Relaxed structures: MgSc6In

In MgSc6In, one Sc atom in 24 (next to 2 In, 2 Mg and 8 Sc) was replaced by Cd or Ta. All runs used one cell of 32 atoms, in which the atoms and the lattice relaxed.

MgSc6In (P4/mmm), relaxed in r2SCAN:
{"group": "P4/mmm", "cell": {"a": 4.55, "c": 9.146}, "sites": [["In", "1d", 0.5, 0.5, 0.5], ["Mg", "1c", 0.5, 0.5, 0], ["Sc", "1a", 0, 0, 0], ["Sc", "1b", 0, 0, 0.5], ["Sc", "4i", 0, 0.5, 0.2533]]}

MgSc6In (P4/mmm), relaxed in PBEsol:
{"group": "P4/mmm", "cell": {"a": 4.489, "c": 9.015}, "sites": [["In", "1d", 0.5, 0.5, 0.5], ["Mg", "1c", 0.5, 0.5, 0], ["Sc", "1a", 0, 0, 0], ["Sc", "1b", 0, 0, 0.5], ["Sc", "4i", 0, 0.5, 0.2539]]}

MgSc6In (P4/mmm), relaxed in r2SCAN+SOC:
{"group": "P4/mmm", "cell": {"a": 4.549, "c": 9.144}, "sites": [["In", "1d", 0.5, 0.5, 0.5], ["Mg", "1c", 0.5, 0.5, 0], ["Sc", "1a", 0, 0, 0], ["Sc", "1b", 0, 0, 0.5], ["Sc", "4i", 0, 0.5, 0.2532]]}

MgSc6In (P4/mmm), relaxed in HSEsol:
{"group": "P4/mmm", "cell": {"a": 4.516, "c": 9.083}, "sites": [["In", "1d", 0.5, 0.5, 0.5], ["Mg", "1c", 0.5, 0.5, 0], ["Sc", "1a", 0, 0, 0], ["Sc", "1b", 0, 0, 0.5], ["Sc", "4i", 0, 0.5, 0.2526]]}

MgSc6In (P4/mmm), relaxed in HSE06:
{"group": "P4/mmm", "cell": {"a": 4.562, "c": 9.174}, "sites": [["In", "1d", 0.5, 0.5, 0.5], ["Mg", "1c", 0.5, 0.5, 0], ["Sc", "1a", 0, 0, 0], ["Sc", "1b", 0, 0, 0.5], ["Sc", "4i", 0, 0.5, 0.2522]]}

Cd substituting for Sc (next to 2 In, 2 Mg and 8 Sc) in MgSc6In (P4/mmm), 1 in 24, relaxed in r2SCAN:
32
Lattice="0 9.0196 0 -9.1183 0 0 4.5592 4.5098 9.1686" pbc="T T T"
Sc 0 0.059 0.022
Sc -4.559 4.507 0.038
Sc 0 4.451 0.022
Mg -6.854 6.765 0.04
Mg -2.264 6.765 0.04
Sc -4.559 9.022 0.038
Cd 0 2.255 2.181
Sc -4.559 2.255 2.293
Sc -6.883 4.445 2.336
Sc -2.235 4.445 2.336
Sc 0 6.765 2.334
Sc -6.883 9.084 2.336
Sc -2.235 9.084 2.336
Sc -4.559 6.765 2.351
Sc 0 4.397 4.534
Sc 0 9.132 4.534
Sc -4.559 4.463 4.573
In -2.265 6.765 4.559
In 2.265 6.765 4.559
Sc -4.559 9.066 4.573
In -6.788 11.274 4.659
In -2.33 11.274 4.659
Sc -2.27 4.514 6.839
Sc 2.27 4.514 6.839
Sc -4.559 6.765 6.772
Sc 0 6.765 6.783
Sc -2.27 9.016 6.839
Sc 2.27 9.016 6.839
Sc -4.559 11.274 6.926
Sc 0 11.274 6.922
Mg -2.246 6.765 9.125
Mg 2.246 6.765 9.125

Cd substituting for Sc (next to 2 In, 2 Mg and 8 Sc) in MgSc6In (P4/mmm), 1 in 24, relaxed in PBEsol:
32
Lattice="0 8.9196 0 -8.9893 0 0 4.4947 4.4598 9.0325" pbc="T T T"
Sc 0 0.045 0.012
Sc 0 4.414 0.012
Sc -4.495 4.462 0.026
Mg -6.756 6.69 0.033
Mg -2.233 6.69 0.033
Sc -4.495 8.917 0.026
Cd 0 2.23 2.187
Sc -4.495 2.23 2.27
Sc -6.77 4.414 2.3
Sc -2.219 4.414 2.3
Sc -4.495 6.69 2.315
Sc 0 6.69 2.301
Sc -6.77 8.966 2.3
Sc -2.219 8.966 2.3
Sc -4.495 4.431 4.512
Sc 0 4.385 4.48
In -2.235 6.69 4.495
In 2.235 6.69 4.495
Sc -4.495 8.948 4.512
Sc 0 8.995 4.48
In -6.705 11.149 4.571
In -2.285 11.149 4.571
Sc -2.24 4.461 6.739
Sc 2.24 4.461 6.739
Sc -4.495 6.69 6.672
Sc 0 6.69 6.693
Sc -2.24 8.918 6.739
Sc 2.24 8.918 6.739
Sc -4.495 11.149 6.806
Sc 0 11.149 6.796
Mg -2.224 6.69 9.001
Mg 2.224 6.69 9.001

Cd substituting for Sc (next to 2 In, 2 Mg and 8 Sc) in MgSc6In (P4/mmm), 1 in 24, relaxed in r2SCAN+SOC:
32
Lattice="0 9.0103 0 -9.1184 0 0 4.5592 4.5051 9.1743" pbc="T T T"
Sc 0 0.06 0.021
Sc 0 4.445 0.021
Sc -4.559 4.502 0.039
Mg -6.854 6.758 0.039
Mg -2.264 6.758 0.039
Sc -4.559 9.013 0.039
Cd 0 2.253 2.181
Sc -4.559 2.253 2.295
Sc -6.883 4.444 2.336
Sc -2.235 4.444 2.336
Sc 0 6.758 2.334
Sc -6.883 9.072 2.336
Sc -2.235 9.072 2.336
Sc -4.559 6.758 2.354
Sc 0 4.394 4.538
Sc 0 9.122 4.538
Sc -4.559 4.459 4.577
In -2.265 6.758 4.563
In 2.265 6.758 4.563
Sc -4.559 9.056 4.577
In -6.787 11.263 4.662
In -2.331 11.263 4.662
Sc -2.27 4.509 6.844
Sc 2.27 4.509 6.844
Sc -4.559 6.758 6.775
Sc 0 6.758 6.787
Sc -2.27 9.006 6.844
Sc 2.27 9.006 6.844
Sc -4.559 11.263 6.928
Sc 0 11.263 6.924
Mg -2.244 6.758 9.131
Mg 2.244 6.758 9.131

Cd substituting for Sc (next to 2 In, 2 Mg and 8 Sc) in MgSc6In (P4/mmm), 1 in 24, relaxed in HSEsol:
32
Lattice="0 9.0013 0 -9.03 0 0 4.515 4.5006 9.0733" pbc="T T T"
Sc 0 0.072 0.037
Sc 0 4.428 0.037
Sc -4.515 4.501 0.045
Mg -6.784 6.751 0.039
Mg -2.246 6.751 0.039
Sc -4.515 9.001 0.045
Sc -4.515 2.25 2.239
Cd 0 2.25 2.184
Sc -6.827 4.434 2.313
Sc -2.203 4.434 2.313
Sc -4.515 6.751 2.333
Sc 0 6.751 2.29
Sc -6.827 9.067 2.313
Sc -2.203 9.067 2.313
Sc -4.515 4.432 4.517
Sc 0 4.389 4.473
In -6.783 6.751 4.513
In -2.247 6.751 4.513
Sc -4.515 9.07 4.517
Sc 0 9.113 4.473
In -6.717 11.252 4.617
In -2.313 11.252 4.617
Sc -4.515 6.751 6.716
Sc 0 6.751 6.711
Sc -2.247 4.506 6.764
Sc 2.247 4.506 6.764
Sc -2.247 8.996 6.764
Sc 2.247 8.996 6.764
Sc -4.515 11.252 6.869
Sc 0 11.252 6.851
Mg -2.222 6.751 9.023
Mg 2.222 6.751 9.023

Cd substituting for Sc (next to 2 In, 2 Mg and 8 Sc) in MgSc6In (P4/mmm), 1 in 24, relaxed in HSE06:
32
Lattice="0 9.0879 0 -9.124 0 0 4.562 4.5439 9.1689" pbc="T T T"
Sc 0 0.072 0.035
Sc -4.562 4.54 0.047
Sc 0 4.472 0.035
Mg -6.854 6.816 0.04
Mg -2.27 6.816 0.04
Sc -4.562 9.092 0.047
Cd 0 2.272 2.201
Sc -4.562 2.272 2.261
Sc -6.896 4.478 2.331
Sc -2.228 4.478 2.331
Sc 0 6.816 2.311
Sc -6.896 9.153 2.331
Sc -2.228 9.153 2.331
Sc -4.562 6.816 2.354
Sc 0 4.43 4.522
Sc 0 9.202 4.522
Sc -4.562 4.477 4.565
In -6.854 6.816 4.561
In -2.27 6.816 4.561
Sc -4.562 9.155 4.565
In -6.785 11.36 4.667
In -2.339 11.36 4.667
Sc -2.269 4.549 6.841
Sc 2.269 4.549 6.841
Sc -4.562 6.816 6.793
Sc 0 6.816 6.783
Sc -2.269 9.083 6.841
Sc 2.269 9.083 6.841
Sc -4.562 11.36 6.942
Sc 0 11.36 6.928
Mg -2.242 6.816 9.116
Mg 2.242 6.816 9.116

Ta substituting for Sc (next to 2 In, 2 Mg and 8 Sc) in MgSc6In (P4/mmm), 1 in 24, relaxed in r2SCAN:
32
Lattice="0 9.0147 0 -9.0741 0 0 4.537 4.5073 9.1242" pbc="T T T"
Sc -4.537 4.539 0.018
Mg -6.833 6.761 0.028
Mg -2.241 6.761 0.028
Sc -4.537 8.983 0.018
Sc 0 0.159 0.074
Sc 0 4.348 0.074
Sc -4.537 2.254 2.297
Ta 0 2.254 2.302
Sc -6.889 4.381 2.308
Sc -2.185 4.381 2.308
Sc -4.537 6.761 2.324
Sc 0 6.761 2.305
Sc -6.889 9.141 2.308
Sc -2.185 9.141 2.308
Sc 0 4.382 4.495
Sc -4.537 4.504 4.539
In -2.245 6.761 4.528
In 2.245 6.761 4.528
Sc -4.537 9.018 4.539
Sc 0 9.14 4.495
In -6.785 11.268 4.596
In -2.289 11.268 4.596
Sc -4.537 6.761 6.741
Sc -2.272 4.519 6.811
Sc 2.272 4.519 6.811
Sc 0 6.761 6.802
Sc -2.272 9.003 6.811
Sc 2.272 9.003 6.811
Sc 0 11.268 6.847
Sc -4.537 11.268 6.854
Mg -2.253 6.761 9.119
Mg 2.253 6.761 9.119

Ta substituting for Sc (next to 2 In, 2 Mg and 8 Sc) in MgSc6In (P4/mmm), 1 in 24, relaxed in PBEsol:
32
Lattice="0 8.9027 0 -8.9577 0 0 4.4788 4.4514 8.9924" pbc="T T T"
Sc -4.479 4.478 0.009
Mg -6.743 6.677 0.025
Mg -2.215 6.677 0.025
Sc -4.479 8.876 0.009
Sc 0 0.145 0.073
Sc 0 4.306 0.073
Sc -4.479 2.226 2.269
Ta 0 2.226 2.273
Sc -6.791 4.336 2.278
Sc -2.167 4.336 2.278
Sc -4.479 6.677 2.295
Sc 0 6.677 2.272
Sc -6.791 9.018 2.278
Sc -2.167 9.018 2.278
Sc 0 4.342 4.432
Sc 0 9.012 4.432
Sc -4.479 4.449 4.482
In -2.217 6.677 4.463
In 2.217 6.677 4.463
Sc -4.479 8.906 4.482
In -2.255 11.128 4.527
In 2.255 11.128 4.527
Sc -2.241 4.462 6.71
Sc 2.241 4.462 6.71
Sc -4.479 6.677 6.651
Sc 0 6.677 6.701
Sc -2.241 8.892 6.71
Sc 2.241 8.892 6.71
Sc -4.479 11.128 6.741
Sc 0 11.128 6.739
Mg -2.229 6.677 8.99
Mg 2.229 6.677 8.99

Ta substituting for Sc (next to 2 In, 2 Mg and 8 Sc) in MgSc6In (P4/mmm), 1 in 24, relaxed in r2SCAN+SOC:
32
Lattice="0 9.015 0 -9.0717 0 0 4.5358 4.5075 9.1219" pbc="T T T"
Sc -4.536 4.542 0.019
Mg -6.831 6.761 0.027
Mg -2.241 6.761 0.027
Sc -4.536 8.981 0.019
Sc 0 0.156 0.074
Sc 0 4.351 0.074
Sc -4.536 2.254 2.293
Ta 0 2.254 2.301
Sc -6.888 4.385 2.307
Sc -2.184 4.385 2.307
Sc -4.536 6.761 2.326
Sc 0 6.761 2.305
Sc -6.888 9.138 2.307
Sc -2.184 9.138 2.307
Sc 0 4.388 4.494
Sc -4.536 4.502 4.537
In -2.246 6.761 4.53
In 2.246 6.761 4.53
Sc -4.536 9.021 4.537
Sc 0 9.135 4.494
In -6.785 11.269 4.591
In -2.286 11.269 4.591
Sc -4.536 6.761 6.741
Sc -2.271 4.517 6.809
Sc 2.271 4.517 6.809
Sc 0 6.761 6.805
Sc -2.271 9.006 6.809
Sc 2.271 9.006 6.809
Sc -4.536 11.269 6.848
Sc 0 11.269 6.843
Mg -2.254 6.761 9.118
Mg 2.254 6.761 9.118

Ta substituting for Sc (next to 2 In, 2 Mg and 8 Sc) in MgSc6In (P4/mmm), 1 in 24, relaxed in HSEsol:
32
Lattice="0 8.9446 0 -9.012 0 0 4.506 4.4723 9.0625" pbc="T T T"
Sc -4.506 4.521 0.028
Mg -6.789 6.708 0.028
Mg -2.223 6.708 0.028
Sc -4.506 8.896 0.028
Sc 0 0.189 0.071
Sc 0 4.283 0.071
Sc -4.506 2.236 2.268
Ta 0 2.236 2.297
Sc -6.85 4.344 2.289
Sc -2.162 4.344 2.289
Sc -4.506 6.708 2.318
Sc 0 6.708 2.278
Sc -6.85 9.073 2.289
Sc -2.162 9.073 2.289
Sc 0 4.349 4.465
Sc -4.506 4.454 4.501
In -2.228 6.708 4.495
In 2.228 6.708 4.495
Sc -4.506 8.963 4.501
Sc 0 9.068 4.465
In -2.271 11.181 4.568
In 2.271 11.181 4.568
Sc -4.506 6.708 6.66
Sc -2.257 4.489 6.768
Sc 2.257 4.489 6.768
Sc 0 6.708 6.774
Sc -2.257 8.928 6.768
Sc 2.257 8.928 6.768
Sc -4.506 11.181 6.828
Sc 0 11.181 6.804
Mg -2.224 6.708 9.056
Mg 2.224 6.708 9.056

Ta substituting for Sc (next to 2 In, 2 Mg and 8 Sc) in MgSc6In (P4/mmm), 1 in 24, relaxed in HSE06:
32
Lattice="0 9.028 0 -9.1071 0 0 4.5536 4.514 9.157" pbc="T T T"
Sc -4.554 4.56 0.03
Mg -6.86 6.771 0.028
Mg -2.247 6.771 0.028
Sc -4.554 8.982 0.03
Sc 0 0.191 0.071
Sc 0 4.323 0.071
Sc -4.554 2.257 2.285
Ta 0 2.257 2.319
Sc -6.924 4.386 2.309
Sc -2.183 4.386 2.309
Sc -4.554 6.771 2.337
Sc 0 6.771 2.297
Sc -6.924 9.156 2.309
Sc -2.183 9.156 2.309
Sc 0 4.39 4.511
Sc -4.554 4.493 4.547
In -2.252 6.771 4.543
In 2.252 6.771 4.543
Sc -4.554 9.049 4.547
Sc 0 9.152 4.511
In -2.295 11.285 4.614
In 2.295 11.285 4.614
Sc -4.554 6.771 6.731
Sc -2.28 4.529 6.842
Sc 2.28 4.529 6.842
Sc 0 6.771 6.849
Sc -2.28 9.013 6.842
Sc 2.28 9.013 6.842
Sc -4.554 11.285 6.904
Sc 0 11.285 6.883
Mg -2.249 6.771 9.151
Mg 2.249 6.771 9.151
